SrMg2As2 (I4/mmm)

SrMg2As2 was modelled from BaMg2P2 (I4/mmm) by replacing Ba by Sr, then replacing P by As.

VASP relaxed the cell in HSE06, with PBE PAW potentials (Mg, As, Sr_sv), a 450 eV cutoff, Gaussian smearing of 0.02 eV, 25% exact exchange screened at 0.2 1/Å, and energies, forces and stresses corrected to twice the k-points along each axis by r2SCAN's change. That geometry also served for RPA@r2SCAN (VASP). A copy was also relaxed with r2SCAN (VASP).

Computing times, on virtual CPUs of a shared AMD EPYC server
Method | k-points | One run
HSE06 (VASP) | 4×4×4 | not given
r2SCAN (VASP) | 7×7×7 | not given
r2SCAN+D3(BJ) (GPAW) | 7×7×7 | 6.1 min on 2 CPUs
TASK (GPAW) | 7×7×7 | 5.8 min on 2 CPUs
B1WC (VASP) | 4×4×4 | not given
RPA@r2SCAN (VASP) | n/a | not given
One run is the wall time to compute the 5-atom cell from scratch, at fixed geometry with those k-points, plus any analysis of its bands, orbitals and charges, which differs between methods. Semilocal runs correct the energies, forces and stresses of HSE06 (VASP) for a coarse k-mesh, and a single run's time leaves them out. The RPA's time for a cell covers about twenty starts of its program, on the primitive cell and several k-meshes, which count as one run.

A machine-learned potential finds that this structure, once disturbed, distorts and gains at least 33 meV per atom. The RPA's numerical error is about 5 meV per atom in a crystal with a clear gap and 15 in one without, or at times three times that, so it doesn't resolve smaller differences. The HSE06 k-mesh is coarse, which can put its gap about 0.05 eV off.

Method | Band gap (eV) | Formation energy (eV/atom) | Volume per atom (Å³) | Harmonic-mean electron mass (m_e)
HSE06 | 1.02 | −0.981 | 24.32 | 0.259
r2SCAN | 0.89 | −1.032 | 24.39 | 0.274
RPA@r2SCAN | n/a | −1.003 | n/a | n/a

In HSE06 the gap is indirect. PBEsol in the program VASP disagrees on the band gap, giving 0.27 eV. LDA in the program GPAW disagrees on the band gap, giving 0.45 eV.

At 0 K, the machine-learned potential PET-MAD-S 1.6 finds almost no stiffness against one strain.

data_SrMg2As2
_symmetry_space_group_name_H-M 'I4/mmm'
_symmetry_Int_Tables_number 139
_cell_length_a 4.244
_cell_length_b 4.244
_cell_length_c 13.504
_cell_angle_alpha 90
_cell_angle_beta 90
_cell_angle_gamma 90
loop_
_atom_site_label
_atom_site_fract_x
_atom_site_fract_y
_atom_site_fract_z
Mg1 0 0.5 0.25
As1 0 0 0.3686
Sr1 0 0 0